Relaxed structures: InSe

In InSe, every In atom was replaced by Al or Ga. Each began in the structure of InSe, and the atoms and the lattice relaxed within its symmetry.

GaSe (C2/m), relaxed in r2SCAN+rVV10 (VASP):
{"group": "C2/m", "cell": {"a": 10.152, "b": 3.783, "c": 5.389, "beta": 106.25}, "sites": [["Ga", "4i", 0.1098, 0, 0.949], ["Se", "4i", 0.1673, 0.5, 0.7027]]}

GaSe (C2/m), relaxed in LDA (SIESTA) (doubtful: it relaxed to a cell whose proportions differ from the given one's by over 8%):
{"group": "C2/m", "cell": {"a": 10.306, "b": 3.802, "c": 4.916, "beta": 107.35}, "sites": [["Ga", "4i", 0.1091, 0, 0.9508], ["Se", "4i", 0.1637, 0.5, 0.6778]]}
